Relaxed structures: BiScSTe2

One point defect at a time was put into BiScSTe2: S vacancy (6-fold site); Bi vacancy (site 1 of 2); Te-on-Bi antisite (site 2 of 2). The perfect cell has 30 atoms. Its lattice was held, and the atoms relaxed.

BiScSTe2 (R3m), relaxed in PBE+D3(BJ):
{"group": "R3m", "cell": {"a": 4.046, "c": 59.035}, "sites": [["Bi", "3a", 0, 0, 0.2949], ["Bi", "3a", 0, 0, 0.7022], ["S", "3a", 0, 0, 0.5028], ["S", "3a", 0, 0, 0.8803], ["Sc", "3a", 0, 0, 0.1963], ["Sc", "3a", 0, 0, 0.8112], ["Te", "3a", 0, 0, 0.1169], ["Te", "3a", 0, 0, 0.4007], ["Te", "3a", 0, 0, 0.5963], ["Te", "3a", 0, 0, 0.9985]]}

A neutral S vacancy (6-fold site) in BiScSTe2 (R3m), 30-atom cell, relaxed in PBE+D3(BJ):
29
Lattice="-6.0697 -3.5044 0 6.0697 -3.5044 0 2.0232 1.1681 19.6783" pbc="T T T"
Bi -4.046 -2.34 2.093
Bi -0.003 -2.334 2.093
Bi 4.04 -2.34 2.09
Te -0.003 -4.674 3.969
Te 4.044 -4.673 3.983
Te 2.021 -1.17 3.983
Te -1.918 -3.562 6.988
Te 1.923 -3.562 6.988
Te 6.072 -3.384 6.988
Sc -3.892 -2.422 8.563
Sc 3.897 -2.423 8.563
Sc 0.003 -2.159 8.563
S -2.02 -1.166 10.025
S 2.026 -1.166 10.025
Sc -2.182 -3.409 11.602
Sc 2.189 -3.409 11.603
Sc 0.003 -0.185 11.602
S 1.878 -5.753 12.511
S 0.003 -2.506 12.511
S 4.199 -2.248 12.511
Te -0.004 -4.675 15.518
Te -2.025 -1.17 15.5
Te 2.021 -1.169 15.5
Bi -2.026 -3.506 17.395
Bi 2.02 -3.506 17.387
Bi -0.003 -0.001 17.395
Te 2.019 -5.841 19.58
Te -0.002 -2.339 19.58
Te 4.044 -2.338 19.58

A neutral Bi vacancy (site 1 of 2) in BiScSTe2 (R3m), 30-atom cell, relaxed in PBE+D3(BJ):
29
Lattice="-6.0697 -3.5044 0 6.0697 -3.5044 0 2.0232 1.1681 19.6783" pbc="T T T"
Te 1.934 -3.545 0.232
Te 5.978 -3.54 0.232
Bi -3.924 -2.401 2.186
Bi 4.039 -2.177 2.186
Te 0.215 -2.198 2.495
Te 0.135 -4.638 4.065
Te 4.131 -4.551 4.065
Te -1.929 -3.436 6.905
Te 2.133 -3.414 6.907
Te 6.191 -3.433 6.907
Sc 0.09 -2.27 8.55
Sc 2.131 -5.75 8.551
Sc 4.166 -2.266 8.551
S 0.096 -4.606 10.017
S 4.14 -4.601 10.017
S 2.123 -1.096 10.023
Sc -1.962 -3.455 11.602
Sc 2.104 -3.435 11.602
Sc 6.158 -3.447 11.602
S 0.073 -2.28 12.633
S 2.102 -5.775 12.664
S 4.13 -2.28 12.664
Te -0.06 -4.643 15.613
Te -2.04 -1.213 15.613
Te 1.957 -1.192 15.634
Bi 1.996 -3.533 17.492
Bi 6.019 -3.492 17.492
Bi -2.019 -3.488 17.552
Te 0.009 -2.317 19.561

A neutral Te-on-Bi antisite (site 2 of 2) in BiScSTe2 (R3m), 30-atom cell, relaxed in PBE+D3(BJ):
30
Lattice="-6.0697 -3.5044 0 6.0697 -3.5044 0 2.0232 1.1681 19.6783" pbc="T T T"
Bi -4.076 -2.353 2.122
Bi 0.028 -2.353 2.122
Bi 4.046 -2.304 2.122
Te -0.001 -4.673 4.022
Te -2.024 -1.169 3.956
Te 2.023 -1.169 4.022
Te -2.022 -3.501 6.889
Te 2.027 -3.505 6.889
Te -0.002 -0.001 6.882
Sc -4.049 -2.338 8.541
Sc 0.003 -2.334 8.541
Sc 4.049 -2.335 8.541
S 0.001 -4.682 9.999
S -2.013 -1.162 10.001
S 2.015 -1.162 9.999
Sc -2.023 -3.502 11.563
Sc 2.026 -3.505 11.563
Sc -0.001 -0.001 11.566
S 0.002 -2.35 12.645
S -4.034 -2.329 12.645
S 4.035 -2.328 12.645
Te -0.001 -4.72 15.533
Te -1.984 -1.145 15.533
Te 1.981 -1.146 15.533
Bi -2.025 -3.505 17.44
Bi 2.022 -3.505 17.44
Te -0.001 0 17.359
Te 4.096 -2.366 19.526
Te -0.001 -2.278 19.526
Te 1.971 1.138 19.526
